Relaxed structures: Ba2SrTi3O9

Biaxial strain was applied to Ba2SrTi3O9 in the (001) plane. Positive strain is tensile. Indices refer to the conventional cell of the ordered crystal (Amm2). On the cubic axes of the simpler crystal in which Sr and Ba aren't told apart, (001) is of the type {110}. The atoms and the rest of the lattice relaxed, so that the only stress is the imposed one.

Ba2SrTi3O9 (Amm2), -2.4% biaxial strain in the (001) plane, relaxed in PBEsol (Quantum ESPRESSO):
{"group": "Amm2", "cell": {"a": 3.841, "b": 5.484, "c": 17.149}, "sites": [["Ba", "2a", 0, 0, 0.0002], ["Ba", "2a", 0, 0, 0.6675], ["O", "2a", 0, 0, 0.1637], ["O", "2a", 0, 0, 0.4922], ["O", "2a", 0, 0, 0.829], ["O", "4e", 0.5, 0.2445, 0.2483], ["O", "4e", 0.5, 0.2467, 0.5793], ["O", "4e", 0.5, 0.247, 0.4108], ["Sr", "2a", 0, 0, 0.3369], ["Ti", "2b", 0.5, 0, 0.1731], ["Ti", "2b", 0.5, 0, 0.5032], ["Ti", "2b", 0.5, 0, 0.8372]]}

Ba2SrTi3O9 (Amm2), -1.2% biaxial strain in the (001) plane, relaxed in PBEsol (Quantum ESPRESSO):
{"group": "Amm2", "cell": {"a": 3.888, "b": 5.551, "c": 17.008}, "sites": [["Ba", "2a", 0, 0, 0.0004], ["Ba", "2a", 0, 0, 0.6673], ["O", "2a", 0, 0, 0.1647], ["O", "2a", 0, 0, 0.4925], ["O", "2a", 0, 0, 0.8296], ["O", "4e", 0.5, 0.2446, 0.2481], ["O", "4e", 0.5, 0.2464, 0.5791], ["O", "4e", 0.5, 0.2475, 0.4107], ["Sr", "2a", 0, 0, 0.3365], ["Ti", "2b", 0.5, 0, 0.173], ["Ti", "2b", 0.5, 0, 0.5029], ["Ti", "2b", 0.5, 0, 0.8371]]}

Ba2SrTi3O9 (Amm2), +1.2% biaxial strain in the (001) plane, relaxed in PBEsol (Quantum ESPRESSO):
{"group": "Amm2", "cell": {"a": 3.982, "b": 5.686, "c": 16.776}, "sites": [["Ba", "2a", 0, 0, 0.0008], ["Ba", "2a", 0, 0, 0.6672], ["O", "2a", 0, 0, 0.1661], ["O", "2a", 0, 0, 0.4925], ["O", "2a", 0, 0, 0.8302], ["O", "4e", 0.5, 0.2443, 0.2474], ["O", "4e", 0.5, 0.2451, 0.5785], ["O", "4e", 0.5, 0.2491, 0.4104], ["Sr", "2a", 0, 0, 0.3363], ["Ti", "2b", 0.5, 0, 0.1735], ["Ti", "2b", 0.5, 0, 0.5029], ["Ti", "2b", 0.5, 0, 0.8376]]}

Ba2SrTi3O9 (Amm2), +2.4% biaxial strain in the (001) plane, relaxed in PBEsol (Quantum ESPRESSO):
{"group": "Amm2", "cell": {"a": 4.03, "b": 5.753, "c": 16.682}, "sites": [["Ba", "2a", 0, 0, 0.0011], ["Ba", "2a", 0, 0, 0.6673], ["O", "2a", 0, 0, 0.1666], ["O", "2a", 0, 0, 0.4924], ["O", "2a", 0, 0, 0.8304], ["O", "4e", 0.5, 0.2436, 0.247], ["O", "4e", 0.5, 0.2439, 0.5781], ["O", "4e", 0.5, 0.2496, 0.9101], ["Sr", "2a", 0, 0, 0.3364], ["Ti", "2b", 0.5, 0, 0.1741], ["Ti", "2b", 0.5, 0, 0.5032], ["Ti", "2b", 0.5, 0, 0.8381]]}

Ba2SrTi3O9 (Amm2), +2.4% biaxial strain in the (001) plane, other dimensions held, relaxed in PBEsol (Quantum ESPRESSO):
{"group": "Amm2", "cell": {"a": 4.03, "b": 5.753, "c": 16.884}, "sites": [["Ba", "2a", 0, 0, 0.0014], ["Ba", "2a", 0, 0, 0.6678], ["O", "2a", 0, 0, 0.1658], ["O", "2a", 0, 0, 0.4921], ["O", "2a", 0, 0, 0.83], ["O", "4e", 0.5, 0.2429, 0.5775], ["O", "4e", 0.5, 0.243, 0.2465], ["O", "4e", 0.5, 0.2489, 0.9096], ["Sr", "2a", 0, 0, 0.3376], ["Ti", "2b", 0.5, 0, 0.175], ["Ti", "2b", 0.5, 0, 0.5041], ["Ti", "2b", 0.5, 0, 0.8388]]}
